Relaxed structures: TaNbC2

One point defect at a time was put into TaNbC2: Nb vacancy (3-fold site); Nb-on-Ta antisite (3-fold site); Nb interstitial. The perfect cell has 36 atoms. Its lattice was held, and the atoms relaxed.

A neutral Nb vacancy (3-fold site) in TaNbC2 (P31m), 36-atom cell, relaxed in r2SCAN:
{"group": "R3m", "cell": {"a": 9.191, "c": 17.997}, "sites": [["C", "9b", 0.0064, 0.5032, 0.5005], ["C", "9b", 0.0471, 0.5235, 0.8335], ["C", "9b", 0.0537, 0.5269, 0.1651], ["C", "9b", 0.0691, 0.5345, 0.0015], ["C", "9b", 0.0725, 0.5362, 0.6648], ["C", "9b", 0.0728, 0.5364, 0.3364], ["Nb", "3a", 0, 0, 0.1654], ["Nb", "3a", 0, 0, 0.5029], ["Nb", "18c", 0.0034, 0.3336, 0.2493], ["Ta", "3a", 0, 0, 0.0124], ["Ta", "3a", 0, 0, 0.3289], ["Ta", "3a", 0, 0, 0.6524], ["Ta", "18c", 0.0016, 0.3303, 0.0832]]}

A neutral Nb vacancy (3-fold site) in TaNbC2 (P31m), 36-atom cell, relaxed in PBEsol:
{"group": "R3m", "cell": {"a": 9.096, "c": 17.973}, "sites": [["C", "9b", 0.0021, 0.5011, 0.5004], ["C", "9b", 0.0487, 0.5243, 0.8337], ["C", "9b", 0.0531, 0.5265, 0.1653], ["C", "9b", 0.065, 0.5325, 0.0011], ["C", "9b", 0.0685, 0.5343, 0.3353], ["C", "9b", 0.0691, 0.5346, 0.6651], ["Nb", "3a", 0, 0, 0.1655], ["Nb", "3a", 0, 0, 0.5025], ["Nb", "18c", 0.0031, 0.3335, 0.2497], ["Ta", "3a", 0, 0, 0.0112], ["Ta", "3a", 0, 0, 0.3306], ["Ta", "3a", 0, 0, 0.6528], ["Ta", "18c", 0.0018, 0.3308, 0.0832]]}

A neutral Nb-on-Ta antisite (3-fold site) in TaNbC2 (P31m), 36-atom cell, relaxed in r2SCAN:
{"group": "R3m", "cell": {"a": 9.191, "c": 17.997}, "sites": [["C", "9b", 0.0618, 0.5309, 0.1657], ["C", "9b", 0.0629, 0.5314, 0.4988], ["C", "9b", 0.0629, 0.5314, 0.8319], ["C", "9b", 0.0641, 0.532, 0.6679], ["C", "9b", 0.0658, 0.5329, 0.3348], ["C", "9b", 0.0663, 0.5331, 0.0016], ["Nb", "3a", 0, 0, 0.1722], ["Nb", "3a", 0, 0, 0.5049], ["Nb", "3a", 0, 0, 0.8387], ["Nb", "3a", 0, 0, 0.9947], ["Nb", "18c", 0.0002, 0.3333, 0.25], ["Ta", "3a", 0, 0, 0.3274], ["Ta", "3a", 0, 0, 0.6606], ["Ta", "18c", 0.0001, 0.3333, 0.4166]]}

A neutral Nb-on-Ta antisite (3-fold site) in TaNbC2 (P31m), 36-atom cell, relaxed in PBEsol:
{"group": "R3m", "cell": {"a": 9.096, "c": 17.973}, "sites": [["C", "9b", 0.0599, 0.5299, 0.1661], ["C", "9b", 0.0607, 0.5303, 0.8325], ["C", "9b", 0.0608, 0.5304, 0.4992], ["C", "9b", 0.062, 0.531, 0.6675], ["C", "9b", 0.0632, 0.5316, 0.3343], ["C", "9b", 0.0634, 0.5317, 0.0011], ["Nb", "3a", 0, 0, 0.1714], ["Nb", "3a", 0, 0, 0.5041], ["Nb", "3a", 0, 0, 0.8375], ["Nb", "3a", 0, 0, 0.9955], ["Nb", "18c", 0, 0.3335, "11/12"], ["Ta", "3a", 0, 0, 0.3284], ["Ta", "3a", 0, 0, 0.6615], ["Ta", "18c", 0.0001, 0.3334, 0.4166]]}

A neutral Nb interstitial in TaNbC2 (P31m), 36-atom cell, relaxed in r2SCAN:
{"group": "R3m", "cell": {"a": 9.191, "c": 17.997}, "sites": [["C", "9b", 0.067, 0.5335, 0.1606], ["C", "9b", 0.0744, 0.5372, 0.99], ["C", "9b", 0.0917, 0.5458, 0.3337], ["C", "9b", 0.0994, 0.5497, 0.82], ["C", "9b", 0.103, 0.5515, 0.4935], ["C", "9b", 0.1087, 0.5543, 0.6567], ["Nb", "3a", 0, 0, 0.2063], ["Nb", "3a", 0, 0, 0.4835], ["Nb", "3a", 0, 0, 0.7658], ["Nb", "3a", 0, 0, 0.9128], ["Nb", "18c", 0, 0.3316, 0.9085], ["Ta", "3a", 0, 0, 0.0607], ["Ta", "3a", 0, 0, 0.3461], ["Ta", "3a", 0, 0, 0.6236], ["Ta", "18c", 0.0009, 0.3291, 0.4092]]}

A neutral Nb interstitial in TaNbC2 (P31m), 36-atom cell, relaxed in PBEsol:
{"group": "R3m", "cell": {"a": 9.096, "c": 17.973}, "sites": [["C", "9b", 0.0649, 0.5325, 0.1606], ["C", "9b", 0.0723, 0.5362, 0.9902], ["C", "9b", 0.0903, 0.5452, 0.3328], ["C", "9b", 0.0998, 0.5499, 0.8205], ["C", "9b", 0.1034, 0.5517, 0.4937], ["C", "9b", 0.1087, 0.5543, 0.6565], ["Nb", "3a", 0, 0, 0.208], ["Nb", "3a", 0, 0, 0.4831], ["Nb", "3a", 0, 0, 0.7641], ["Nb", "3a", 0, 0, 0.9126], ["Nb", "18c", 0.0001, 0.3321, 0.9086], ["Ta", "3a", 0, 0, 0.0624], ["Ta", "3a", 0, 0, 0.3467], ["Ta", "3a", 0, 0, 0.622], ["Ta", "18c", 0.0004, 0.3296, 0.4092]]}
